Crystal record: RhCu3 (Cmmm)

RhCu3 was built from CoCu3 (Cmmm; itself made from Cu by substitution) by replacing Co by Rh.

Method
Structure relaxed by PBEsol in the program GPAW. Relaxed separately: the machine-learned potential PET-OMat-S.

Computing times, on virtual CPUs of a shared server
Method | k-points | One run
PBEsol (GPAW) | 9×9×15 | 2.6 min on 4 CPUs
LAK (VASP) | 9×9×15 | not given
PET-OMat-S | n/a | under 1 s on 1 CPU
One run is the wall time to compute the 4-atom cell from scratch, at fixed geometry with those k-points, plus any analysis of its bands, orbitals and charges, which differs between methods.

The density of states is a broadened average over interpolated bands, and can be 20% or more from the value at the Fermi level itself. The Fermi velocity is from interpolated bands, which at times puts it 10 to 20% too low.

Structure
The crystal is orthorhombic (Cmmm). Its primitive cell in extended XYZ format, in Å:
4
Lattice="-4.4362 -0.0732 0 1.442 -4.1959 0 0 0 2.5886" pbc="T T T"
Rh -1.497 -2.135 1.294
Cu 0.721 -2.098 0
Cu 0 0 1.294
Cu -2.218 -0.037 0

Properties
Formation energy (eV/atom): PBEsol gives 0.043, PET-OMat-S gives 0.032
Volume per atom (Å³): PBEsol gives 12.11, PET-OMat-S gives 12.52
Bulk modulus (GPa): PET-OMat-S gives 168
Density of states at E_F (states/eV per atom): PBEsol gives 0.72
Mean Fermi velocity (10⁵ m/s): PBEsol gives 3.8

It has no band gap in PBEsol, and the states at the Fermi level are mainly Rh d and Cu d.

Stability
At 0 K, PET-OMat-S finds no imaginary vibration in a supercell of 64 atoms. In PBEsol it is unstable against its elements.